Computed properties of Sr2ScInTe4 (P2/m)

This crystal was derived from Sr2LaInTe4 (P2/m) by replacing La by Sc.

Method
The geometry is from r2SCAN (VASP, 500 eV cutoff) under symmetry constraints. Values from PBEsol (VASP) and the machine-learned potential PET-OMat-S follow a separate relaxation.

Computing times, on virtual CPUs of a shared AMD EPYC server
Method | k-points | One run
r2SCAN (VASP) | 3×5×3 | 5.8 min on 1 CPU
PBEsol (VASP) | 3×5×3 | 2.9 min on 1 CPU
TPSS (VASP) | 3×5×3 | 6.6 min on 1 CPU
mBEEF (VASP) | 3×5×3 | 8.8 min on 2 CPUs
PET-OMat-S | n/a | under 1 s on 1 CPU
One run is the wall time to compute the 8-atom cell from scratch, at fixed geometry with those k-points, plus any analysis of its bands, orbitals and charges, which differs between methods.

Properties
Formation energy (eV/atom): r2SCAN gives −1.416, PBEsol gives −1.194, PET-OMat-S gives −1.216
Volume per atom (Å³): r2SCAN gives 33.88, PBEsol gives 32.12, PET-OMat-S gives 34.06
Bulk modulus (GPa): r2SCAN gives 36, PBEsol gives 38, PET-OMat-S gives 32
Shear modulus (GPa): r2SCAN gives 23, PBEsol gives 23, PET-OMat-S gives 21
Debye temperature from elasticity (K): r2SCAN gives 214, PBEsol gives 213, PET-OMat-S gives 204
Highest TO phonon at Γ (cm⁻¹): PBEsol gives 200, PET-OMat-S gives 185

It has no band gap in r2SCAN. The hybrid B1WC in the program VASP has no result, as it ends with partly filled bands, in which exact exchange at long range can trap a run. The hybrid HSE06 in the program VASP has no result, as it failed a test of convergence.

Stability
At 0 K, PBEsol finds no imaginary vibration at the zone centre.

Structure
The crystal is monoclinic (P2/m). Its primitive cell in POSCAR format:
Sr2ScInTe4
1.0
7.7246 0 -0.0047
0 4.5569 0
-2.6023 0 7.7006
Sr In Te Sc
2 1 4 1
Direct
0 0 0
0 0.5 0.5
0.5 0 0.5
0.2779 0 0.7742
0.7221 0 0.2258
0.2708 0.5 0.2323
0.7292 0.5 0.7677
0.5 0.5 0